Relaxed structures: GaAlP2

Films of GaAlP2 with (11-20) faces were cut to different thicknesses. Each has the bulk's composition, and bare surfaces. Indices refer to the conventional cell of the ordered crystal (R3m). On the cubic axes of the simpler crystal in which Al and Ga aren't told apart, (11-20) is of the type {110}. The in-plane lattice was held at the bulk's, and all atoms relaxed.

The (11-20) surface of GaAlP2 (R3m), 9.7 Å film, relaxed in PBE:
20
Lattice="6.7456 0.0004 0 -2.2491 6.3599 0 0 0 20.7869" pbc="T T F"
P 3.335 2.408 6.313
P -1.163 5.593 6.303
Al 3.131 0.168 6.945
Ga 5.386 3.347 6.924
P 0.104 2.32 8.448
Al 2.356 3.103 8.37
P 2.344 5.49 8.449
Ga -2.146 6.292 8.378
P 3.424 2.338 10.393
Ga -1.05 3.126 10.393
P -1.054 5.526 10.393
Al 1.213 6.301 10.393
P 0.104 2.32 12.339
P 2.344 5.49 12.338
Al 2.356 3.103 12.417
Ga -2.146 6.292 12.409
Al 3.131 0.168 13.842
Ga 5.386 3.347 13.862
P 3.335 2.408 14.474
P -1.163 5.593 14.484

The (11-20) surface of GaAlP2 (R3m), 11.7 Å film, relaxed in PBE:
24
Lattice="6.7456 0.0004 0 -2.2491 6.3599 0 0 0 22.7336" pbc="T T F"
P 3.329 2.413 6.303
P -1.173 5.598 6.301
Ga 5.376 3.354 6.932
Al 3.117 0.179 6.955
Al 2.337 3.118 8.346
Ga -2.17 6.306 8.362
P 0.089 2.331 8.463
P 2.324 5.502 8.471
P 3.425 2.339 10.351
Ga -1.059 3.133 10.427
P -1.059 5.526 10.362
Al 1.198 6.311 10.432
Al 2.323 3.131 12.302
Ga -2.183 6.313 12.306
P 0.066 2.346 12.372
P 2.301 5.519 12.383
P 3.448 2.322 14.263
P -1.036 5.511 14.27
Ga -1.045 3.126 14.372
Al 1.213 6.298 14.388
Ga 6.501 0.174 15.802
Al 1.993 3.359 15.778
P -0.048 2.418 16.433
P 2.204 5.593 16.431
